Mn4CuGaC2 (P-6m2)

Mn4CuGaC2 was derived from Mn4ZnGaC2 (P-6m2) by replacing Zn by Cu.

VASP relaxed the cell in r2SCAN, with PBE PAW potentials (C, Mn_pv, Cu, Ga_d), a 520 eV cutoff, Gaussian smearing of 0.1 eV. A copy was also relaxed with PBEsol (VASP), the machine-learned potential MACE-MPA-0 and BEEF-vdW (VASP).

Computing times, on virtual CPUs of a shared Intel Xeon server
Method | k-points | One run
r2SCAN (VASP) | 16×16×3 | not given
PBEsol (VASP) | 16×16×3 | not given
BEEF-vdW (VASP) | 16×16×3 | not given
SCAN (VASP) | 16×16×3 | not given
MACE-MPA-0 | n/a | under 1 s on 1 CPU
PBEsol+DMFT (w2dynamics) | 20×20×4 | 14 min on 8 CPUs
One run is the wall time to compute the 8-atom cell from scratch, at fixed geometry with those k-points, plus any analysis of its bands, orbitals and charges, which differs between methods. DMFT's k-points and times are for primitive cells, which can have fewer atoms, and one run covers its bands and all the iterations of its loop.

r2SCAN tends to overstate a metal's moments. The formation energy's elemental references include diamond-cubic C and antiferromagnetic fcc Mn. BEEF-vdW is a GGA with nonlocal correlation for dispersion forces, fitted with surface chemistry in mind. The density of states is a broadened average over interpolated bands, and can be 20% or more from the value at the Fermi level itself. The spins were started parallel, and another order may lie lower.

The crystal is hexagonal (P-6m2). Its primitive cell in fractional coordinates:
a, b, c = 2.862, 2.862, 12.576 Å; α, β, γ = 90°, 90°, 120°
C 0.6667 0.3333 0.2495
C 0.6667 0.3333 0.7505
Mn 0 0 0.336
Mn 0 0 0.664
Mn 0.3333 0.6667 0.1621
Mn 0.3333 0.6667 0.8379
Cu 0 0 0
Ga 0.3333 0.6667 0.5

Formation energy (eV/atom): r2SCAN gives −0.102, PBEsol gives −0.086, MACE-MPA-0 gives −0.097, BEEF-vdW gives −0.077
Spin moment per atom (μB): r2SCAN gives 1.29, PBEsol gives 0.98, BEEF-vdW gives 1.10
Volume per atom (Å³): r2SCAN gives 11.15, PBEsol gives 10.53, MACE-MPA-0 gives 10.93, BEEF-vdW gives 11.16
Bulk modulus (GPa): MACE-MPA-0 gives 126
Density of states at E_F (states/eV per atom): r2SCAN gives 0.31, PBEsol gives 0.54, BEEF-vdW gives 0.57

It has no band gap in r2SCAN, and the states at the Fermi level are mainly Mn d. Dynamical mean-field theory (PBEsol+DMFT in w2dynamics; U = 6 eV and J = 0.76 eV on Mn d) describes the paramagnet at 600 K. Such results depend on U and J. The paramagnet is a bad metal, in which d electrons of Mn scatter too strongly to form quasiparticles, so it has no mass enhancement. It has unscreened d moments of up to 2.4 μB.

At 0 K, MACE-MPA-0 finds no imaginary vibration in a supercell of 32 atoms.